Computed properties of Sn2PbGeSe8 (P2/m)

Sn2PbGeSe8 was modelled from Sn3GeSe8 (P2/m; itself made from SnSe2 by substitution) by replacing 33.3% of the Sn by Pb in an ordered pattern.

Method
We optimised the atoms and lattice with plane-wave rVV10 in our DFT code, keeping the symmetry. We then ran MS0 (VASP) on the result.

Computing times, on virtual CPUs of a shared Intel Xeon server
Method | k-points | One run
rVV10 (our DFT code) | 5×8×3 | 3.1 min on 1 CPU
MS0 (VASP) | 5×8×3 | not given
HSE06 (our DFT code) | 3×5×2 | 2.6 min on 2 CPUs
HSEsol (VASP) | 3×5×2 | not given
One run is the wall time to compute the 12-atom cell from scratch, at fixed geometry with those k-points, plus any analysis of its bands, orbitals and charges, which differs between methods.

MS0 is the first meta-GGA “made simple”. The density of states is a broadened average over interpolated bands, and can be 20% or more from the value at the Fermi level itself. The geometry comes from the rVV10 functional, which tends to make lattice constants too large, by up to about 3%.

Structure
data_Sn2PbGeSe8
_symmetry_space_group_name_H-M 'P2/m'
_symmetry_Int_Tables_number 10
_cell_length_a 7.104
_cell_length_b 4.014
_cell_length_c 10.907
_cell_angle_alpha 90
_cell_angle_beta 95.63
_cell_angle_gamma 90
loop_
_atom_site_label
_atom_site_fract_x
_atom_site_fract_y
_atom_site_fract_z
Ge1 0 0 0
Se1 0.1667 0.5 0.3438
Se2 0.3389 0 0.1441
Se3 0.8526 0.5 0.141
Se4 0.6423 0 0.3452
Pb1 0 0 0.5
Sn1 0.5 0.5 0
Sn2 0.5 0.5 0.5

Properties
Method | Formation energy (eV/atom) | Volume per atom (Å³) | Density of states within 0.4 eV of E_F (states/eV per atom)
rVV10 | −0.172 | 25.79 | 0.55
MS0 | n/a | n/a | 0.49

It has no band gap in rVV10, and the states at the Fermi level are mainly Se p. Local-orbital LDA in the program CP2K disagrees on the volume per atom, giving 23.02 Å³. r2SCAN+rVV10 in our DFT code has no result, as it relaxes the crystal to another structure.

Stability
At 0 K, rVV10 finds it unstable, with imaginary vibration at the zone centre (down to 45i cm⁻¹).